Relaxed structures: GeTe2

In GeTe2, a fraction x of the Te atoms was replaced by Se. Every composition used one cell of 12 atoms with 8 of these sites, and the atoms and the lattice relaxed.

GeTe2 (P-3m1), relaxed in PBEsol (our DFT code):
{"group": "P-3m1", "cell": {"a": 4.094, "c": 5.51}, "sites": [["Ge", "1a", 0, 0, 0], ["Te", "2d", "1/3", "2/3", 0.7002]]}

GeTe2 (P-3m1), relaxed in vdW-DF3-opt2 (Quantum ESPRESSO):
{"group": "P-3m1", "cell": {"a": 4.146, "c": 5.548}, "sites": [["Ge", "1a", 0, 0, 0], ["Te", "2d", "1/3", "2/3", 0.2984]]}

GeTe2 (P-3m1), relaxed in r2SCAN (our DFT code):
{"group": "P-3m1", "cell": {"a": 4.137, "c": 5.587}, "sites": [["Ge", "1a", 0, 0, 0], ["Te", "2d", "1/3", "2/3", 0.7046]]}

GeTe2 (P-3m1), relaxed in HSE06 (our DFT code):
{"group": "P-3m1", "cell": {"a": 4.097, "c": 5.568}, "sites": [["Ge", "1a", 0, 0, 0], ["Te", "2d", "1/3", "2/3", 0.296]]}

GeTe2 (P-3m1), relaxed in LDA (CP2K):
{"group": "P-3m1", "cell": {"a": 4.102, "c": 5.477}, "sites": [["Ge", "1a", 0, 0, 0], ["Te", "2d", "1/3", "2/3", 0.2984]]}

Ge4Te7Se (P3m1), unstable to distortion according to a learned potential, relaxed in r2SCAN (our DFT code):
{"group": "P3m1", "cell": {"a": 8.21, "c": 5.554}, "sites": [["Ge", "1b", "1/3", "2/3", 0.9823], ["Ge", "3d", 0.3195, 0.1597, 0.0109], ["Se", "1a", 0, 0, 0.2518], ["Te", "1c", "2/3", "1/3", 0.6943], ["Te", "3d", 0.1654, 0.3307, 0.7059], ["Te", "3d", 0.5, 0.0001, 0.307]]}

Ge4Te7Se (P3m1), unstable to distortion according to a learned potential, relaxed in LDA (CP2K):
{"group": "P3m1", "cell": {"a": 8.11, "c": 5.455}, "sites": [["Ge", "1b", "1/3", "2/3", 0.9792], ["Ge", "3d", 0.3189, 0.1595, 0.0125], ["Se", "1a", 0, 0, 0.2658], ["Te", "1c", "2/3", "1/3", 0.7022], ["Te", "3d", 0.0003, 0.5001, 0.3058], ["Te", "3d", 0.1641, 0.3283, 0.6993]]}

GeTeSe (P3m1), relaxed in PBEsol (our DFT code):
{"group": "P3m1", "cell": {"a": 3.929, "c": 5.299}, "sites": [["Ge", "1a", 0, 0, 0.9895], ["Se", "1b", "1/3", "2/3", 0.7057], ["Te", "1c", "2/3", "1/3", 0.3048]]}

GeTeSe (P3m1), relaxed in vdW-DF3-opt2 (Quantum ESPRESSO):
{"group": "P3m1", "cell": {"a": 3.967, "c": 5.341}, "sites": [["Ge", "1b", "1/3", "2/3", 0.0104], ["Se", "1c", "2/3", "1/3", 0.292], ["Te", "1a", 0, 0, 0.6976]]}

GeTeSe (P3m1), relaxed in r2SCAN (our DFT code):
{"group": "P3m1", "cell": {"a": 3.937, "c": 5.469}, "sites": [["Ge", "1a", 0, 0, 0.9908], ["Se", "1b", "1/3", "2/3", 0.7163], ["Te", "1c", "2/3", "1/3", 0.2928]]}

GeTeSe (P3m1), relaxed in LDA (CP2K):
{"group": "P3m1", "cell": {"a": 3.924, "c": 5.262}, "sites": [["Ge", "1b", "1/3", "2/3", 0.9893], ["Se", "1c", "2/3", "1/3", 0.7066], ["Te", "1a", 0, 0, 0.3041]]}

Ge4TeSe7 (P3m1), relaxed in r2SCAN (our DFT code):
{"group": "P3m1", "cell": {"a": 7.279, "c": 6.534}, "sites": [["Ge", "1b", "1/3", "2/3", 0.9997], ["Ge", "3d", 0.3293, 0.1647, 0.0046], ["Se", "1a", 0, 0, 0.2335], ["Se", "3d", 0.0026, 0.5013, 0.2303], ["Se", "3d", 0.1653, 0.3306, 0.7749], ["Te", "1c", "2/3", "1/3", 0.7374]]}

Ge4TeSe7 (P3m1), relaxed in LDA (CP2K):
{"group": "P3m1", "cell": {"a": 7.162, "c": 6.078}, "sites": [["Ge", "1c", "2/3", "1/3", 0.0119], ["Ge", "3d", 0.1692, 0.3384, 0.9893], ["Se", "1b", "1/3", "2/3", 0.7436], ["Se", "3d", 0.0061, 0.503, 0.2453], ["Se", "3d", 0.3415, 0.1708, 0.7515], ["Te", "1a", 0, 0, 0.2864]]}

GeSe2 (P-3m1), relaxed in PBEsol (our DFT code):
{"group": "P-3m1", "cell": {"a": 3.574, "c": 6.116}, "sites": [["Ge", "1a", 0, 0, 0], ["Se", "2d", "1/3", "2/3", 0.2473]]}

GeSe2 (P-3m1), relaxed in vdW-DF3-opt2 (Quantum ESPRESSO):
{"group": "P-3m1", "cell": {"a": 3.599, "c": 6.084}, "sites": [["Ge", "1a", 0, 0, 0], ["Se", "2d", "1/3", "2/3", 0.2481]]}

GeSe2 (P-3m1), relaxed in r2SCAN (our DFT code):
{"group": "P-3m1", "cell": {"a": 3.609, "c": 6.443}, "sites": [["Ge", "1a", 0, 0, 0], ["Se", "2d", "1/3", "2/3", 0.7687]]}

GeSe2 (P-3m1), relaxed in HSE06 (our DFT code) (doubtful: it relaxed to a cell whose proportions differ from the given one's by over 8%):
{"group": "P-3m1", "cell": {"a": 3.592, "c": 6.86}, "sites": [["Ge", "1a", 0, 0, 0], ["Se", "2d", "1/3", "2/3", 0.2152]]}

GeSe2 (P-3m1), relaxed in LDA (CP2K):
{"group": "P-3m1", "cell": {"a": 3.565, "c": 5.887}, "sites": [["Ge", "1a", 0, 0, 0], ["Se", "2d", "1/3", "2/3", 0.2542]]}
